Relaxed structures: GeHf5N8

The amount of C in GeHf5N8 was varied, by putting it in place of one N atom (site 4 of 8) in cells of 28 and 14 atoms. In each cell the atoms and the lattice relaxed.

C substituting for N (site 4 of 8) in GeHf5N8 (Pm), 6.25% C, spin-polarized, relaxed in PBEsol (VASP):
28
Lattice="0 6.981 0 3.886 0 -7.0311 -8.4424 -3.4905 -0.39" pbc="T T T"
C -2.406 -1.745 -7.316
Hf 1.581 1.745 -6.253
Hf 1.57 5.236 -6.27
Hf -2.131 1.745 -5.227
N -0.103 1.745 -5.201
N -0.121 5.236 -5.226
Hf -2.135 -1.745 -5.074
N -5.842 -1.745 -4.858
N -5.868 1.745 -4.875
N -3.075 0.022 -4.594
N -3.075 3.468 -4.594
Hf -5.086 0.01 -4.094
Hf -5.086 3.481 -4.094
Hf 0.525 1.745 -3.25
Hf 0.523 5.236 -3.274
N -1.523 5.236 -2.851
N -1.508 1.745 -2.845
N 1.302 -0.016 -2.466
N 1.302 3.507 -2.466
N -4.481 0.039 -2.15
Hf -2.446 0.014 -2.248
N -4.481 3.452 -2.15
Hf -2.446 3.477 -2.248
Ge -6.082 0.042 -1.231
Ge -6.082 3.448 -1.231
N -6.332 1.745 -0.308
N -2.083 0.004 -0.234
N -2.083 3.487 -0.234

C substituting for N (site 4 of 8) in GeHf5N8 (Pm), 12.5% C, spin-polarized, relaxed in PBEsol (VASP):
14
Lattice="0 3.5219 0 -3.86 0 7.0572 8.4052 0 0.4025" pbc="T T T"
Hf 6.122 1.761 1.169
N 4.432 1.761 2.218
Hf 2.415 1.761 2.34
N -1.268 1.761 2.554
N 1.487 0 2.871
Hf -0.533 0 3.345
Hf 5.067 1.761 4.167
N 3.028 1.761 4.605
N 5.832 0 4.935
Hf 2.109 0 5.209
N 0.077 0 5.292
Ge -1.543 0 6.197
C -1.743 1.761 7.142
N 2.475 0 7.23
